In2Ga2Se5Te (Cm)

The starting structure is that of In2Se3 (C2/m), with 1/2 of the In replaced by Ga and 1/6 of the Se replaced by Te in one ordered arrangement.

Our DFT code relaxed the cell in r2SCAN+D3(BJ), with our DFT code's soft PAW datasets, plane waves to 500 eV, Gaussian smearing of 0.02 eV. That geometry also served for the hybrid HSE06+D3(BJ) (our DFT code). A copy was also relaxed with rVV10 (our DFT code).

Computing times, on virtual CPUs of a shared Intel Xeon server
Method | k-points | One run
r2SCAN+D3(BJ) (our DFT code) | 7×4×7 | 2.3 min on 4 CPUs
r2SCAN+D3(BJ) (VASP) | 7×4×7 | not given
rVV10 (our DFT code) | 7×4×7 | 2.7 min on 2 CPUs
r2SCAN+D4 (our DFT code) | 7×4×7 | 1.9 min on 2 CPUs
HSE06+D3(BJ) (our DFT code) | 4×2×4 | 2.7 min on 2 CPUs
HISS (our DFT code) | 4×2×4 | 2.8 min on 2 CPUs
One run is the wall time to compute the 10-atom cell from scratch, at fixed geometry with those k-points, plus any analysis of its bands, orbitals and charges, which differs between methods.

Spin-orbit coupling is left out of the properties listed below, though the crystal holds Te.

Band gap (eV): r2SCAN+D3(BJ) gives 0.57, HSE06+D3(BJ) gives 0.92, rVV10 gives 0.00
Formation energy (eV/atom): r2SCAN+D3(BJ) gives −0.584, rVV10 gives −0.417
Volume per atom (Å³): r2SCAN+D3(BJ) gives 26.83, rVV10 gives 28.20
Harmonic-mean electron mass (m_e): r2SCAN+D3(BJ) gives 0.135

In r2SCAN+D3(BJ) the gap is nearly direct; the valence edge is mainly Te p and Se p. The hybrid HISS in our DFT code disagrees on the band gap, giving 1.19 eV.

At 0 K, the machine-learned potential PET-MAD-S 1.6+D3(BJ) finds a vibration that is very soft or unstable.

The crystal is monoclinic (Cm). Its primitive cell in extended XYZ format, in Å:
10
Lattice="0 3.9725 0 1.4935 0 -6.7201 -9.8424 -1.9863 -0.9342" pbc="T T T"
Ga -6.834 0 -4.752
Ga -0.719 0 -5.749
Se -0.142 0 -0.868
Se -2.372 0 -3.915
Se -5.171 0 -6.562
Se 0.733 1.986 -4.401
Se -5.998 1.986 -3.491
In -7.51 1.986 -1.329
In -1.299 1.986 -2.473
Te -3.336 1.986 -0.437